Relaxed structures: HfZrSi2O8

In HfZrSi2O8, every Si atom was replaced by Ti or Ge. Each began in the structure of HfZrSi2O8, and the atoms and the lattice relaxed within its symmetry.

HfZrGe2O8 (I-4), held on the lattice of HfZrSi2O8, relaxed in PBE (VASP):
{"group": "I-4", "cell": {"a": 4.759, "c": 10.566}, "sites": [["Ge", "2a", 0, 0, 0], ["Ge", "2d", 0, 0.5, 0.75], ["Hf", "2c", 0, 0.5, 0.25], ["O", "8g", 0.1754, 0.7333, 0.0848], ["O", "8g", 0.1781, 0.2334, 0.6664], ["Zr", "2b", 0, 0, 0.5]]}
